Relaxed structures: ZrSi

In ZrSi, a fraction x of the Zr atoms was replaced by Hf. Every composition used one cell of 16 atoms with 8 of these sites, and the atoms and the lattice relaxed.

HfSi (C2/c), relaxed in PBE (VASP):
{"group": "C2/c", "cell": {"a": 3.719, "b": 9.84, "c": 3.737, "beta": 90.01}, "sites": [["Hf", "4e", 0, 0.3541, 0.75], ["Si", "4e", 0, 0.0793, 0.75]]}
